Relaxed structures: WRh3

One point defect at a time was put into WRh3: Rh vacancy (site 2 of 3); W-on-Rh antisite (site 2 of 3); N interstitial. The perfect cell has 32 atoms. Its lattice was held, and the atoms relaxed.

WRh3 (C2/m), relaxed in r2SCAN:
{"group": "C2/m", "cell": {"a": 5.424, "b": 5.424, "c": 8.132, "beta": 109.48}, "sites": [["Rh", "4e", 0.25, 0.25, 0], ["Rh", "4h", 0, 0.2501, 0.5], ["Rh", "4i", 0.1214, 0.5, 0.2427], ["W", "4i", 0.1286, 0, 0.2574]]}

WRh3 (C2/m), relaxed in PBEsol:
{"group": "C2/m", "cell": {"a": 5.401, "b": 5.401, "c": 8.094, "beta": 109.49}, "sites": [["Rh", "4e", 0.25, 0.25, 0], ["Rh", "4h", 0, 0.2501, 0.5], ["Rh", "4i", 0.1216, 0.5, 0.243], ["W", "4i", 0.1284, 0, 0.2569]]}

WRh3 (C2/m), relaxed in r2SCAN+D3(BJ):
{"group": "C2/m", "cell": {"a": 5.403, "b": 5.403, "c": 8.1, "beta": 109.48}, "sites": [["Rh", "4e", 0.25, 0.25, 0], ["Rh", "4h", 0, 0.2501, 0.5], ["Rh", "4i", 0.1215, 0.5, 0.2429], ["W", "4i", 0.1285, 0, 0.2572]]}

A neutral Rh vacancy (site 2 of 3) in WRh3 (C2/m), 32-atom cell, relaxed in r2SCAN:
{"group": "C2", "cell": {"a": 10.848, "b": 10.848, "c": 8.132, "beta": 109.48}, "sites": [["Rh", "2b", 0, 0.124, 0.5], ["Rh", "2b", 0, 0.375, 0.5], ["Rh", "2b", 0, 0.6262, 0.5], ["Rh", "4c", 0.0558, 0.7539, 0.2468], ["Rh", "4c", 0.058, 0.2504, 0.2435], ["Rh", "4c", 0.1256, 0.3752, 0.003], ["Rh", "4c", 0.1256, 0.8748, 0.0015], ["Rh", "4c", 0.1259, 0.6249, 0.0035], ["Rh", "4c", 0.1272, 0.1252, 0.0089], ["Rh", "4c", 0.1818, 0.9961, 0.7526], ["Rh", "4c", 0.1865, 0.4994, 0.757], ["Rh", "4c", 0.2483, 0.8749, 0.4998], ["Rh", "4c", 0.2494, 0.625, 0.4966], ["W", "4c", 0.0637, 0.9975, 0.2616], ["W", "4c", 0.0645, 0.4998, 0.2565], ["W", "4c", 0.1834, 0.7523, 0.7399], ["W", "4c", 0.1862, 0.2506, 0.7428]]}

A neutral Rh vacancy (site 2 of 3) in WRh3 (C2/m), 32-atom cell, relaxed in PBEsol:
{"group": "C2", "cell": {"a": 10.802, "b": 10.802, "c": 8.094, "beta": 109.49}, "sites": [["Rh", "2b", 0, 0.124, 0.5], ["Rh", "2b", 0, 0.3749, 0.5], ["Rh", "2b", 0, 0.6262, 0.5], ["Rh", "4c", 0.0572, 0.7532, 0.2469], ["Rh", "4c", 0.0588, 0.2503, 0.2438], ["Rh", "4c", 0.1253, 0.8749, 0.0005], ["Rh", "4c", 0.1255, 0.3751, 0.0024], ["Rh", "4c", 0.1257, 0.625, 0.0024], ["Rh", "4c", 0.127, 0.1252, 0.0081], ["Rh", "4c", 0.1832, 0.9969, 0.7527], ["Rh", "4c", 0.1872, 0.4995, 0.7566], ["Rh", "4c", 0.2486, 0.8748, 0.4998], ["Rh", "4c", 0.2495, 0.625, 0.4972], ["W", "4c", 0.0633, 0.9974, 0.2611], ["W", "4c", 0.0643, 0.4998, 0.2561], ["W", "4c", 0.1833, 0.7523, 0.7402], ["W", "4c", 0.1862, 0.2505, 0.7434]]}

A neutral W-on-Rh antisite (site 2 of 3) in WRh3 (C2/m), 32-atom cell, relaxed in r2SCAN:
32
Lattice="0 7.6706 0 7.6706 0 0 -1.9177 -1.9177 -7.6666" pbc="T T T"
Rh 0.011 -1.914 -7.66
Rh 0.009 1.915 -7.658
Rh 3.827 5.755 -7.653
Rh 1.919 0.008 -7.65
Rh -0.05 0.002 -5.787
Rh 3.888 0.004 -5.793
Rh 0.029 3.835 -5.799
Rh 3.805 3.83 -5.802
W 1.914 1.905 -5.696
W 5.754 1.967 -5.722
W 5.751 5.706 -5.721
W 1.919 5.766 -5.704
Rh 1.918 0.001 -3.823
W 5.754 -0.001 -3.833
Rh 0.005 1.924 -3.838
Rh 3.831 1.922 -3.833
Rh 1.919 3.834 -3.833
Rh 5.752 3.835 -3.844
Rh 0.007 5.746 -3.833
Rh 3.829 5.748 -3.829
W -0.013 3.834 -1.963
W 3.848 3.839 -1.97
W 0.047 0.002 -1.945
W 3.786 -0.001 -1.945
Rh 1.923 1.948 -1.865
Rh 5.749 1.865 -1.873
Rh 1.918 5.724 -1.868
Rh 5.751 5.803 -1.88
Rh -0.002 1.926 -0.014
Rh 5.745 3.834 -0.017
Rh 3.838 5.744 -0.009
Rh 7.667 5.742 -0.007

A neutral W-on-Rh antisite (site 2 of 3) in WRh3 (C2/m), 32-atom cell, relaxed in PBEsol:
32
Lattice="0 7.6383 0 7.6383 0 0 -1.9096 -1.9096 -7.6305" pbc="T T T"
Rh 0.01 -1.906 -7.626
Rh 3.812 -1.908 -7.62
Rh 1.911 0.007 -7.616
Rh 0.008 1.907 -7.624
Rh -0.047 0.001 -5.758
Rh 3.868 0.003 -5.764
Rh 0.027 3.818 -5.769
Rh 3.791 3.816 -5.772
W 1.907 1.898 -5.674
W 5.729 1.958 -5.703
W 1.911 5.74 -5.678
W 5.726 5.681 -5.703
Rh 1.91 0.001 -3.805
W 5.729 -0.001 -3.815
Rh 0.003 1.913 -3.82
Rh 3.816 1.912 -3.815
Rh 1.911 3.818 -3.815
Rh 5.728 3.818 -3.825
Rh 0.004 5.724 -3.815
Rh 3.816 5.726 -3.811
W -0.012 3.817 -1.952
W 3.831 3.822 -1.957
W 0.047 0.002 -1.928
W 3.77 0 -1.927
Rh 1.913 1.937 -1.859
Rh 5.726 1.861 -1.866
Rh 1.91 5.702 -1.862
Rh 5.727 5.776 -1.873
Rh -0.002 1.917 -0.01
Rh 5.722 3.818 -0.014
Rh 3.821 5.721 -0.006
Rh 7.635 5.719 -0.005

A neutral N interstitial in WRh3 (C2/m), 32-atom cell, relaxed in r2SCAN:
{"group": "C2/m", "cell": {"a": 10.848, "b": 10.848, "c": 8.132, "beta": 109.48}, "sites": [["N", "2a", 0, 0, 0], ["Rh", "4h", 0, 0.1249, 0.5], ["Rh", "4h", 0, 0.3753, 0.5], ["Rh", "4i", 0.1859, 0.5, 0.7553], ["Rh", "4i", 0.1919, 0, 0.756], ["Rh", "8j", 0.061, 0.2527, 0.244], ["Rh", "8j", 0.1236, 0.3764, 0.9996], ["Rh", "8j", 0.1341, 0.1337, 0.0004], ["Rh", "8j", 0.2499, 0.1249, 0.4992], ["W", "4i", 0.0641, 0.5, 0.2565], ["W", "4i", 0.067, 0, 0.2679], ["W", "8j", 0.1851, 0.25, 0.7403]]}

A neutral N interstitial in WRh3 (C2/m), 32-atom cell, relaxed in PBEsol:
{"group": "C2/m", "cell": {"a": 10.802, "b": 10.802, "c": 8.094, "beta": 109.49}, "sites": [["N", "2a", 0, 0, 0], ["Rh", "4h", 0, 0.125, 0.5], ["Rh", "4h", 0, 0.3753, 0.5], ["Rh", "4i", 0.1859, 0.5, 0.7548], ["Rh", "4i", 0.1917, 0, 0.7556], ["Rh", "8j", 0.061, 0.2526, 0.2443], ["Rh", "8j", 0.1239, 0.3761, 0.9997], ["Rh", "8j", 0.1335, 0.1331, 0.0003], ["Rh", "8j", 0.2499, 0.375, 0.5004], ["W", "4i", 0.064, 0.5, 0.2562], ["W", "4i", 0.0669, 0, 0.2676], ["W", "8j", 0.1852, 0.25, 0.7409]]}

A neutral N interstitial in WRh3 (C2/m), 32-atom cell, relaxed in r2SCAN+D3(BJ):
{"group": "C2/m", "cell": {"a": 10.807, "b": 10.807, "c": 8.1, "beta": 109.48}, "sites": [["N", "2a", 0, 0, 0], ["Rh", "4h", 0, 0.1249, 0.5], ["Rh", "4h", 0, 0.3753, 0.5], ["Rh", "4i", 0.186, 0.5, 0.7552], ["Rh", "4i", 0.1917, 0, 0.7558], ["Rh", "8j", 0.061, 0.2525, 0.2441], ["Rh", "8j", 0.1236, 0.3763, 0.9997], ["Rh", "8j", 0.1341, 0.1336, 0.0003], ["Rh", "8j", 0.25, 0.3751, 0.5007], ["W", "4i", 0.064, 0.5, 0.2563], ["W", "4i", 0.067, 0, 0.268], ["W", "8j", 0.1851, 0.25, 0.7405]]}
